Crystal record: KInI3 (R-3)

This crystal was modelled from KInCl3 (R-3) by replacing Cl by I.

We optimised the atoms and lattice with plane-wave r2SCAN in VASP, keeping the symmetry. We then ran the hybrid HSE06 (VASP) on the result. For comparison we relaxed it with PBEsol (VASP) and the machine-learned potential SevenNet-l3i5.

Computing times, on virtual CPUs of a shared Intel Xeon server
Method | k-points | One run
r2SCAN (VASP) | 4×4×4 | not given
r2SCAN (GPAW) | 4×4×4 | 15 min on 2 CPUs
PBEsol (VASP) | 4×4×4 | not given
SCAN (GPAW) | 4×4×4 | 8.6 min on 8 CPUs
HSE06 (VASP) | 2×2×2 | not given
DD-PBE0 (VASP) | 2×2×2 | not given
SevenNet-l3i5 | n/a | under 1 s on 1 CPU
One run is the wall time to compute the 10-atom cell from scratch, at fixed geometry with those k-points, plus any analysis of its bands, orbitals and charges, which differs between methods. One run of DD-PBE0 (VASP) leaves out the run for its permittivity.

Spin-orbit coupling is left out of the properties listed below, though the crystal holds I. The formation energy's elemental references include the I2 molecule.

Band gap (eV): r2SCAN gives 0.89, HSE06 gives 1.21, PBEsol gives 0.41
Formation energy (eV/atom): r2SCAN gives −1.161, PBEsol gives −1.032, SevenNet-l3i5 gives −1.012
Volume per atom (Å³): r2SCAN gives 44.77, PBEsol gives 42.72, SevenNet-l3i5 gives 47.92
Bulk modulus (GPa): r2SCAN gives 13, PBEsol gives 14, SevenNet-l3i5 gives 8
Harmonic-mean electron mass (m_e): r2SCAN gives 0.388, PBEsol gives 0.310
Harmonic-mean hole mass (m_e): r2SCAN gives 0.93, PBEsol gives 0.75
Shear modulus (GPa): r2SCAN gives 5, PBEsol gives 5, SevenNet-l3i5 gives 4

In r2SCAN the gap is indirect; the valence edge is mainly I p and In s; the conduction edge is mainly In s and I p.

At 0 K, PBEsol finds no imaginary vibration at the zone centre.

The crystal is trigonal, R-3 (No. 148, hexagonal axes), with a = 8.669 Å, c = 20.639 Å. Its sites are I 18f (0.0539, 0.3016, 0.0827); K 6c (0, 0, 0.2181); In 3a (0, 0, 0), 3b (0, 0, 1/2). K has 6 I at 3.57 to 3.69 Å; In has 6 I at 2.96 to 3.35 Å.